Pd3La3TlGa2 (P-6)

This crystal was modelled from MgLaTl (P-62m) by replacing 66.7% of the Tl by Ga in an ordered pattern, then replacing Mg by Pd.

Structure relaxed by PBE in a DFT program. Also run on that structure: r2SCAN. Relaxed separately: the machine-learned potential PET-OMAD-S.

Computing times, on virtual CPUs of a shared Intel Xeon (Granite Rapids) server
Method | k-points | One run
PBE | 5×5×6 | 2 min on 1 CPU
r2SCAN | 5×5×6 | 89 s on 1 CPU
PET-OMAD-S | n/a | under 1 s on 1 CPU
One run is the wall time to compute the 9-atom cell from scratch, at fixed geometry with those k-points, plus any analysis of its bands, orbitals and charges, which differs between methods.

The density of states is a broadened average over interpolated bands, and can be 20% or more from the value at the Fermi level itself.

Property | Method and value
Formation energy (eV/atom) | PBE gives −0.620, PET-OMAD-S gives −0.681
Volume per atom (Å³) | PBE gives 23.43, PET-OMAD-S gives 22.04
Density of states at E_F (states/eV per atom) | PBE gives 0.74, r2SCAN gives 0.65

It has no band gap in PBE.

At 0 K, PET-OMAD-S finds it unstable, with imaginary vibration at the zone centre (down to 34i cm⁻¹).

The crystal is hexagonal (P-6). Its primitive cell in JSON:
{"lattice_angstrom": [[7.4828, 0.0, 0.0], [-3.7414, 6.4803, 0.0], [0.0, 0.0, 4.3495]], "species": ["Pd", "Pd", "Pd", "La", "La", "La", "Tl", "Ga", "Ga"], "fractional": [[0.9743, 0.7581, 0.5], [0.2419, 0.2162, 0.5], [0.7838, 0.0257, 0.5], [0.5968, 0.5807, 0.0], [0.4193, 0.0161, 0.0], [0.9839, 0.4032, 0.0], [0.3333, 0.6667, 0.5], [0.0, 0.0, 0.0], [0.6667, 0.3333, 0.5]]}